Computed properties of HgBi2 (P-3m1)

The starting structure is a calculated one, made by putting other elements into a structure from the Materials Project or the Crystallography Open Database and relaxing it with the learned potential PET-OMat.

We optimised the atoms and lattice with plane-wave r2SCAN in our DFT code, keeping the symmetry. For comparison we relaxed it with PBEsol (our DFT code), the machine-learned potential PET-MAD-S 1.6 and r2SCAN+D4 (our DFT code).

Computing times, on virtual CPUs of a shared AMD EPYC server
Method | k-points | One run
r2SCAN (our DFT code) | 9×9×7 | 27 s on 1 CPU
r2SCAN (VASP) | 9×9×7 | not given
PBEsol (our DFT code) | 9×9×7 | 19 s on 1 CPU
OFR2 (VASP) | 9×9×7 | not given
r2SCAN+D4 (our DFT code) | 9×9×7 | 26 s on 1 CPU
v2-sregTM (VASP) | 9×9×7 | not given
HSE06 (our DFT code) | 9×9×7 | 53 s on 6 CPUs
PET-MAD-S 1.6 | n/a | under 1 s on 1 CPU
One run is the wall time to compute the 3-atom cell from scratch, at fixed geometry with those k-points, plus any analysis of its bands, orbitals and charges, which differs between methods.

The Fermi velocity is from interpolated bands, which at times puts it 10 to 20% too low. The density of states is a broadened average over interpolated bands, and can be 20% or more from the value at the Fermi level itself.

The crystal is trigonal (P-3m1). Its primitive cell in JSON:
{"lattice_angstrom": [[4.509, 0.0, 0.0], [-2.2545, 3.9049, 0.0], [0.0, 0.0, 5.7801]], "species": ["Hg", "Bi", "Bi"], "fractional": [[0.0, 0.0, 0.0], [0.3333, 0.6667, 0.3553], [0.6667, 0.3333, 0.6447]]}

Property | r2SCAN | PBEsol | PET-MAD-S 1.6 | r2SCAN+D4
Formation energy (eV/atom) | 0.056 | 0.045 | 0.032 | 0.060
Volume per atom (Å³) | 33.92 | 30.86 | 33.39 | 32.76
Bulk modulus (GPa) | n/a | 30 | 25 | n/a
Density of states at E_F (states/eV per atom) | 0.25 | 0.36 | n/a | 0.27
Mean Fermi velocity (10⁵ m/s) | 6.8 | 7.6 | n/a | 7.2

It has no band gap in r2SCAN, and the states at the Fermi level are mainly Bi p. It has none in HSE06 either. With 12×12×9 k-points in place of 9×9×7, r2SCAN gives a mean Fermi velocity of 7.4 × 10⁵ m/s.

At 0 K, PBEsol finds no imaginary vibration at the zone centre. In r2SCAN it is unstable against its elements.